Relaxed structures: TaMo3Se7Te

In TaMo3Se7Te, one Se atom in 14 (site 1 of 7) was replaced by P, As or Sb. All runs used one cell of 24 atoms, in which the atoms and the lattice relaxed.

TaMo3Se7Te (P1), relaxed in r2SCAN+D3(BJ):
24
Lattice="-1.2116 -3.3713 5.7135 1.2117 -3.3743 -5.7153 13.368 -1.6867 -0.1406" pbc="T T T"
Mo 11.062 -5.06 -4.58
Se 2.322 -3.374 -3.476
Se 9.058 -5.06 -3.043
Se 5.595 -3.374 -2.789
Se 12.267 -5.06 -2.355
Mo 10.464 -6.746 -1.778
Mo 10.464 -3.373 -1.777
Mo 3.562 -3.372 -1.256
Se 1.76 -5.06 -0.645
Se 1.76 -1.687 -0.644
Te 8.237 -6.745 -0.234
Te 8.237 -3.372 -0.233
Se 4.954 -5.06 0.036
Se 4.954 -1.687 0.037
Se 11.62 -6.745 0.48
Se 11.62 -3.373 0.481
Mo 9.851 -5.059 1.134
Ta 2.942 -5.059 1.64
Ta 2.942 -1.686 1.641
Se 1.11 -3.373 2.239
Se 7.846 -5.058 2.672
Se 4.383 -3.373 2.926
Se 11.056 -5.058 3.359
Mo 2.35 -3.371 4.458

TaMo3Se7Te (P1), relaxed in rVV10:
24
Lattice="-1.2309 -3.4257 5.8055 1.231 -3.4277 -5.8067 13.5045 -1.7136 -0.1589" pbc="T T T"
Mo 11.183 -5.141 -4.665
Se 2.335 -3.427 -3.535
Se 9.14 -5.141 -3.105
Se 5.667 -3.428 -2.837
Se 12.411 -5.141 -2.404
Mo 10.574 -6.854 -1.818
Mo 10.574 -3.427 -1.818
Mo 3.597 -3.427 -1.276
Se 1.76 -5.14 -0.66
Se 1.759 -1.713 -0.66
Te 8.308 -6.853 -0.25
Te 8.308 -3.427 -0.249
Se 5.021 -5.14 0.036
Se 5.021 -1.714 0.037
Se 11.755 -6.853 0.477
Se 11.754 -3.427 0.477
Mo 9.952 -5.14 1.141
Ta 2.97 -5.139 1.657
Ta 2.97 -1.713 1.658
Se 1.104 -3.426 2.271
Se 7.909 -5.14 2.701
Se 4.436 -3.427 2.969
Se 11.181 -5.14 3.402
Mo 2.366 -3.426 4.531

P substituting for Se (site 1 of 7) in TaMo3Se7Te (P1), 1 in 14, relaxed in r2SCAN+D3(BJ):
24
Lattice="-1.212 -3.3807 5.7228 1.2123 -3.3823 -5.7237 13.2241 -1.6913 -0.1722" pbc="T T T"
Mo 10.993 -5.08 -4.61
Se 2.277 -3.387 -3.493
Se 8.981 -5.085 -3.059
Se 5.548 -3.38 -2.801
Se 12.184 -5.072 -2.376
Mo 10.395 -6.764 -1.796
Mo 10.387 -3.382 -1.787
Mo 3.515 -3.378 -1.27
Se 1.718 -5.071 -0.655
Se 1.714 -1.692 -0.648
Te 8.162 -6.764 -0.26
Te 8.141 -3.382 -0.252
Se 4.901 -5.07 0.025
Se 4.906 -1.692 0.024
P 11.304 -3.382 0.415
Se 11.536 -6.763 0.461
Mo 9.781 -5.066 1.113
Ta 2.898 -5.076 1.635
Ta 2.908 -1.686 1.636
Se 1.071 -3.377 2.232
Se 7.768 -5.062 2.664
Se 4.329 -3.383 2.921
Se 10.973 -5.074 3.347
Mo 2.302 -3.383 4.459

P substituting for Se (site 1 of 7) in TaMo3Se7Te (P1), 1 in 14, relaxed in rVV10:
24
Lattice="-1.2309 -3.4344 5.8121 1.2313 -3.435 -5.8124 13.3885 -1.7181 -0.1837" pbc="T T T"
Mo 11.134 -5.162 -4.69
Se 2.3 -3.441 -3.549
Se 9.083 -5.164 -3.115
Se 5.628 -3.433 -2.846
Se 12.348 -5.152 -2.418
Mo 10.524 -6.87 -1.83
Mo 10.517 -3.435 -1.82
Mo 3.56 -3.432 -1.286
Se 1.728 -5.152 -0.667
Se 1.722 -1.718 -0.661
Te 8.251 -6.87 -0.27
Te 8.228 -3.436 -0.266
Se 4.977 -5.151 0.027
Se 4.982 -1.718 0.025
P 11.447 -3.435 0.414
Se 11.69 -6.87 0.464
Mo 9.903 -5.144 1.123
Ta 2.935 -5.153 1.656
Ta 2.945 -1.716 1.654
Se 1.071 -3.429 2.263
Se 7.852 -5.142 2.697
Se 4.396 -3.436 2.966
Se 11.117 -5.153 3.394
Mo 2.329 -3.437 4.527

As substituting for Se (site 1 of 7) in TaMo3Se7Te (P1), 1 in 14, relaxed in r2SCAN+D3(BJ):
24
Lattice="-1.2143 -3.3861 5.7317 1.2142 -3.3869 -5.7322 13.2048 -1.693 -0.1812" pbc="T T T"
Mo 10.962 -5.07 -4.617
Se 2.269 -3.393 -3.502
Se 8.952 -5.091 -3.072
Se 5.545 -3.384 -2.807
Se 12.152 -5.08 -2.391
Mo 10.365 -6.774 -1.808
Mo 10.363 -3.386 -1.819
Mo 3.508 -3.385 -1.28
Se 1.713 -5.076 -0.657
Se 1.71 -1.697 -0.65
Te 8.132 -6.774 -0.268
Te 8.152 -3.387 -0.254
Se 4.892 -5.075 0.021
Se 4.897 -1.697 0.019
As 11.452 -3.387 0.443
Se 11.502 -6.773 0.451
Mo 9.747 -5.09 1.116
Ta 2.891 -5.09 1.636
Ta 2.903 -1.682 1.635
Se 1.069 -3.381 2.234
Se 7.736 -5.069 2.659
Se 4.314 -3.388 2.922
Se 10.939 -5.08 3.341
Mo 2.291 -3.386 4.467

As substituting for Se (site 1 of 7) in TaMo3Se7Te (P1), 1 in 14, relaxed in rVV10:
24
Lattice="-1.2335 -3.4399 5.8212 1.2334 -3.4401 -5.8213 13.3725 -1.7198 -0.1927" pbc="T T T"
Mo 11.102 -5.151 -4.697
Se 2.297 -3.447 -3.557
Se 9.052 -5.17 -3.129
Se 5.625 -3.438 -2.852
Se 12.316 -5.16 -2.434
Mo 10.491 -3.439 -1.854
Mo 10.493 -6.88 -1.844
Mo 3.554 -3.439 -1.292
Se 1.722 -5.159 -0.67
Se 1.72 -1.721 -0.662
Te 8.22 -6.881 -0.279
Te 8.241 -3.44 -0.267
Se 4.971 -5.158 0.023
Se 4.976 -1.721 0.02
As 11.617 -3.44 0.447
Se 11.656 -6.88 0.453
Mo 9.868 -5.169 1.125
Ta 2.93 -5.163 1.654
Ta 2.943 -1.716 1.654
Se 1.068 -3.434 2.265
Se 7.818 -5.15 2.692
Se 4.385 -3.442 2.967
Se 11.083 -5.16 3.387
Mo 2.32 -3.44 4.534

Sb substituting for Se (site 1 of 7) in TaMo3Se7Te (P1), 1 in 14, relaxed in r2SCAN+D3(BJ):
24
Lattice="-1.2181 -3.3943 5.7464 1.2149 -3.3949 -5.7474 13.2417 -1.691 -0.1791" pbc="T T T"
Mo 10.941 -5.053 -4.629
Se 2.295 -3.399 -3.502
Se 8.935 -5.101 -3.09
Se 5.57 -3.387 -2.805
Se 12.141 -5.092 -2.41
Mo 10.35 -3.392 -1.865
Mo 10.35 -6.787 -1.822
Mo 3.527 -3.396 -1.277
Se 1.73 -5.082 -0.647
Se 1.738 -1.698 -0.636
Te 8.111 -6.787 -0.283
Te 8.188 -3.392 -0.256
Se 4.913 -5.081 0.026
Se 4.917 -1.701 0.021
Se 11.491 -6.787 0.439
Sb 11.716 -3.395 0.492
Mo 9.723 -5.127 1.119
Ta 2.913 -5.105 1.643
Ta 2.934 -1.674 1.645
Se 1.101 -3.382 2.251
Se 7.718 -5.077 2.658
Se 4.327 -3.394 2.937
Se 10.925 -5.089 3.338
Mo 2.307 -3.383 4.493

Sb substituting for Se (site 1 of 7) in TaMo3Se7Te (P1), 1 in 14, relaxed in rVV10:
24
Lattice="-1.234 -3.4464 5.8285 1.2334 -3.4474 -5.8292 13.4647 -1.7223 -0.174" pbc="T T T"
Mo 11.117 -5.139 -4.7
Se 2.344 -3.452 -3.545
Se 9.073 -5.18 -3.132
Se 5.666 -3.443 -2.843
Se 12.341 -5.172 -2.438
Mo 10.51 -3.447 -1.875
Mo 10.516 -6.894 -1.84
Mo 3.592 -3.453 -1.278
Se 1.755 -5.168 -0.656
Se 1.767 -1.724 -0.649
Te 8.233 -6.893 -0.282
Te 8.3 -3.446 -0.259
Se 5.017 -5.167 0.034
Se 5.016 -1.726 0.03
Se 11.69 -6.893 0.453
Sb 11.94 -3.447 0.514
Mo 9.883 -5.201 1.128
Ta 2.973 -5.175 1.661
Ta 2.989 -1.716 1.667
Se 1.118 -3.44 2.285
Se 7.84 -5.16 2.697
Se 4.422 -3.45 2.983
Se 11.108 -5.169 3.391
Mo 2.358 -3.438 4.559
